Sr3Au2Sn2 (C2/m)

The starting structure is a calculated one from the Alexandria database (agm005557378).

The geometry is from r2SCAN (our DFT code, 500 eV cutoff) under symmetry constraints. Single-point runs followed with the hybrid HSE06 (our DFT code). Values from PBEsol (our DFT code) and the machine-learned potential PET-OMat-S follow a separate relaxation.

Computing times, on virtual CPUs of a shared AMD EPYC server
Method | k-points | One run
r2SCAN (our DFT code) | 9×9×5 | 2.6 min on 1 CPU
r2SCAN (VASP) | 9×9×5 | not given
PBEsol (our DFT code) | 9×9×5 | 87 s on 1 CPU
r2SCAN+D3(BJ)-ATM (our DFT code) | 9×9×5 | 87 s on 1 CPU
HSE06 (our DFT code) | 9×9×5 | 84 s on 12 CPUs
PET-OMat-S | n/a | under 1 s on 1 CPU
One run is the wall time to compute the 7-atom cell from scratch, at fixed geometry with those k-points, plus any analysis of its bands, orbitals and charges, which differs between methods.

HSE06 tends to make a metal's bands too wide and its moments too large, so a GGA is often nearer to measurement. The density of states is a broadened average over interpolated bands, and can be 20% or more from the value at the Fermi level itself.

data_Sr3Au2Sn2
_symmetry_space_group_name_H-M 'C2/m'
_symmetry_Int_Tables_number 12
_cell_length_a 11.92
_cell_length_b 4.753
_cell_length_c 8.081
_cell_angle_alpha 90
_cell_angle_beta 109.35
_cell_angle_gamma 90
loop_
_atom_site_label
_atom_site_fract_x
_atom_site_fract_y
_atom_site_fract_z
Sr1 0 0 0
Sr2 0.178 0 0.6548
Sn1 0.5364 0 0.3452
Au1 0.3152 0 0.0715

At 0 K, PBEsol finds no imaginary vibration at the zone centre.

Formation energy (eV/atom): r2SCAN gives −0.782, PBEsol gives −0.703, PET-OMat-S gives −0.713
Volume per atom (Å³): r2SCAN gives 30.85, PBEsol gives 29.78, PET-OMat-S gives 31.49
Bulk modulus (GPa): PBEsol gives 43, PET-OMat-S gives 38
Density of states at E_F (states/eV per atom): r2SCAN gives 0.42, HSE06 gives 0.35, PBEsol gives 0.46
Shear modulus (GPa): PBEsol gives 21, PET-OMat-S gives 18
Debye temperature from elasticity (K): PBEsol gives 183, PET-OMat-S gives 172
Highest phonon at Γ (cm⁻¹): PBEsol gives 156, PET-OMat-S gives 145

It has no band gap in r2SCAN. It has none in HSE06 either.